Crystal record: LaGd5PtMg2 (Amm2)

This crystal was modelled from La6PtIn2 (P-62m) by replacing In by Mg, then replacing 83.3% of the La by Gd in an ordered pattern.

How was it computed?
PBEsol: plane-wave DFT (VASP), gave the structure
PET-OMat-S: machine-learned potential, relaxed for itself
MS-B86bl: meta-GGA DFT (VASP), at the PBEsol geometry

Computing times, on virtual CPUs of a shared Intel Xeon server
Method | k-points | One run
PBEsol (VASP) | 4×4×8 | 25 min on 16 CPUs
MS-B86bl (VASP) | 4×4×8 | 42 min on 16 CPUs
PET-OMat-S | n/a | under 1 s on 1 CPU
One run is the wall time to compute the 9-atom cell from scratch, at fixed geometry with those k-points, plus any analysis of its bands, orbitals and charges, which differs between methods.

PBEsol: Without U the 4f levels lie too near the Fermi level. MS-B86bl: Without U the 4f levels lie too near the Fermi level. MS-B86bl is a meta-GGA “made simple”, meant for molecules on metals. The density of states is a broadened average over interpolated bands, and can be 20% or more from the value at the Fermi level itself. The spins were started parallel, and another order may lie lower.

What does the calculation predict?
Property | PBEsol | PET-OMat-S | MS-B86bl
Formation energy (eV/atom) | −0.271 | −0.292 | n/a
Spin moment per atom (μB) | 4.24 | n/a | 4.62
Volume per atom (Å³) | 28.17 | 29.91 | n/a
Bulk modulus (GPa) | n/a | 37 | n/a
Density of states within 0.4 eV of E_F (states/eV per atom) | 2.12 | n/a | 1.10

It has no band gap in PBEsol, and the states at the Fermi level are mainly Gd f and Gd d.

What is known of its stability?
At 0 K, PET-OMat-S finds it unstable, with imaginary vibration in a supercell of 72 atoms (down to 39i cm⁻¹).

Where are the atoms?
Orthorhombic, Amm2 (No. 38), with a = 3.647 Å, b = 15.623 Å, c = 8.901 Å
Mg 4e (1/2, 0.3335, 0.005)
Gd 4d (0, 0.1944, 0.196), 2a (0, 0, 0.621), 4e (1/2, 0.3715, 0.377)
La 2b (1/2, 0, 0.244)
Pt 2a (0, 0, 0.979)